Relaxed structures: Mg2TiO4

One point defect at a time was put into Mg2TiO4: O vacancy (next to 3 Mg and 1 Ti); Mg vacancy (4-fold site); Mg-on-Ti antisite. The perfect cell has 28 atoms. Its lattice was held, and the atoms relaxed.

A neutral O vacancy (next to 3 Mg and 1 Ti) in Mg2TiO4 (Imma), 28-atom cell, spin-polarized, relaxed in PBEsol (VASP):
27
Lattice="5.9285 0 0 0 0 -5.9603 0 8.4723 0" pbc="T T T"
Ti 2.964 8.452 -5.954
O 2.964 1.931 -5.85
Ti 0 4.417 -5.934
O 1.605 0.05 -4.469
O 4.324 0.05 -4.469
O 1.341 4.161 -4.521
O 4.587 4.161 -4.521
Mg 2.964 5.349 -4.495
Mg 1.542 2.116 -4.407
Mg 4.387 2.116 -4.407
Mg 0 7.382 -4.443
O 0 2.284 -3.114
O 2.964 1.932 -3.012
Ti 0 4.219 -2.954
Ti 2.964 8.465 -2.974
O 0 6.138 -2.92
O 2.964 6.526 -2.926
Mg 0 1.088 -1.567
O 1.335 4.241 -1.455
O 4.594 4.241 -1.455
Mg 1.503 6.362 -1.531
Mg 4.426 6.362 -1.531
O 1.605 8.431 -1.491
O 4.323 8.431 -1.491
Mg 2.964 3.098 -1.445
O 0 6.236 -0.097
O 2.964 6.529 -0.097

A neutral Mg vacancy (4-fold site) in Mg2TiO4 (Imma), 28-atom cell, spin-polarized, relaxed in PBEsol (VASP):
27
Lattice="5.9285 0 0 0 0 -5.9603 0 8.4723 0" pbc="T T T"
Ti 0 4.267 -5.959
O 2.964 1.928 -5.869
O 0 2.367 -5.688
O 1.648 0.003 -4.47
O 4.28 0.003 -4.47
Mg 1.541 2.085 -4.47
Mg 4.388 2.085 -4.47
O 1.336 4.261 -4.47
O 4.593 4.261 -4.47
Mg 2.964 5.401 -4.47
Mg 0 7.397 -4.47
O 0 2.367 -3.252
O 2.964 1.928 -3.072
Ti 0 4.267 -2.981
Ti 2.964 0.007 -2.947
O 0 6.169 -2.905
O 2.964 6.511 -2.891
Mg 2.964 3.041 -1.49
O 1.315 4.224 -1.49
O 4.614 4.224 -1.49
Mg 1.489 6.359 -1.49
Mg 4.44 6.359 -1.49
O 1.707 8.392 -1.49
O 4.222 8.392 -1.49
O 0 6.169 -0.075
O 2.964 6.511 -0.089
Ti 2.964 0.007 -0.033

A neutral Mg-on-Ti antisite in Mg2TiO4 (Imma), 28-atom cell, spin-polarized, relaxed in PBEsol (VASP):
{"group": "P2/m", "cell": {"a": 5.96, "b": 5.929, "c": 8.472, "beta": 90.0}, "sites": [["Mg", "1b", 0, 0.5, 0], ["Mg", "2m", 0.2544, 0, 0.1321], ["Mg", "2n", 0.2497, 0.5, 0.3683], ["Mg", "4o", 0.2499, 0.2499, 0.7533], ["O", "2m", 0.0115, 0, 0.7279], ["O", "2m", 0.4854, 0, 0.7255], ["O", "2n", 0.0181, 0.5, 0.7598], ["O", "2n", 0.4863, 0.5, 0.7691], ["O", "4o", 0.2497, 0.2224, 0.5031], ["O", "4o", 0.263, 0.2698, 0.9964], ["Ti", "1c", 0, 0, 0.5], ["Ti", "1e", 0.5, 0.5, 0], ["Ti", "1g", 0.5, 0, 0.5]]}
